Crystal record: LiMn3Zn2O8 (C2/c)

The starting structure is that of LiV3Zn2O8 (P-1), with V replaced by Mn.

VASP relaxed the atoms and the lattice in PBE+U, with PBE PAW potentials (Li_sv, O, Mn_pv, Zn), a 520 eV cutoff, Gaussian smearing of 0.05 eV, U = 3.9 eV on Mn d and 5×5×5 k-points along the computed cell's own vectors. r2SCAN was run once at that geometry, with no U, from the same starting spins. The spins are collinear and spin–orbit coupling is left out, so no moment has an orbital part. An atom's moment is the part within a sphere round it, so the atoms' moments needn't add up to the cell's. In a test, such moments on V to Ni lay typically 0.2 to 0.4 μB from measured ordered moments. In a test, a search of spin orders like the one below ended with antiparallel spins for three in four known antiferromagnets, and with parallel ones for seven in eight ferromagnets.

Computing times, on virtual CPUs of a shared Intel Xeon server
Method | k-points | Work | Runs | Total CPU time
PBE+U (VASP) | 5×5×5 | 1 cell of 28 atoms, relaxed | 4 | 5.9 h
r2SCAN (VASP) | 5×5×5 | 1 cell of 28 atoms, fixed geometry | 1 | 3.5 h
A total includes any relaxation, mostly from another method's geometry, and further runs for band edges, spin states, other properties or references, whose cells and meshes can differ.

The PBE+U formation energy is against the pure elements, each relaxed by the same method but with no U on Mn. It includes the fitted corrections of Wang et al. (2021) that the Materials Project uses: −0.687 eV for each O and −1.668 eV for each Mn. In a test on known compounds, such values lay typically 0.05 eV per atom from measured enthalpies, and over 0.18 in one case of ten. It doesn't show whether the crystal is stable against other compounds.

Net spin moment of the 28-atom cell: PBE+U gives 20.00 μB, r2SCAN gives 20.00 μB
Formation energy: PBE+U gives −1.955 eV/atom
Volume: PBE+U gives 10.48 Å³ per atom

In PBE+U the state given has parallel spins, and a gap at the computed k-points. Its spins started with sizes of 5 μB on Mn. The crystal was first relaxed from a start with parallel spins, and two other patterns of signs were then tried at that geometry. The first state is the one given. The nearest other had antiparallel spins that don't cancel, with a net moment of 8.00 μB for this cell, and lay 33 meV per atom of Mn above it. An order that wasn't tried may lie lower. The relaxation kept the symmetry of the atoms and their starting spins. Any distortions of under 0.02 Å were then averaged out. The crystal started in the space group P-1 and ended in C2/c.

The crystal is monoclinic, C2/c (No. 15), with a = 10.242 Å, b = 6.016 Å, c = 10.045 Å, β = 108.5°. These and the sites are of the conventional cell, and the computed one has 28 atoms.

Element | Site | Position | Spin moment in PBE+U (μB) | Spin moment in r2SCAN (μB)
Li | 4e | 0, 0.2498, 3/4 | 0.00 | 0.00
O | 8f | 0.1287, 0.2234, 0.1163 | −0.05 | 0.02
O | 8f | 0.1010, 0.2464, 0.6048 | −0.05 | 0.00
O | 8f | 0.3733, 0.0257, 0.1089 | −0.06 | 0.00
O | 8f | 0.3752, 0.4752, 0.1100 | −0.07 | −0.01
Mn | 4a | 0, 0, 0 | 3.21 | 2.99
Mn | 4c | 1/4, 1/4, 0 | 3.19 | 2.97
Mn | 4b | 0, 1/2, 0 | 3.86 | 3.71
Zn | 8f | 0.1970, 0.2510, 0.3293 | 0.01 | 0.02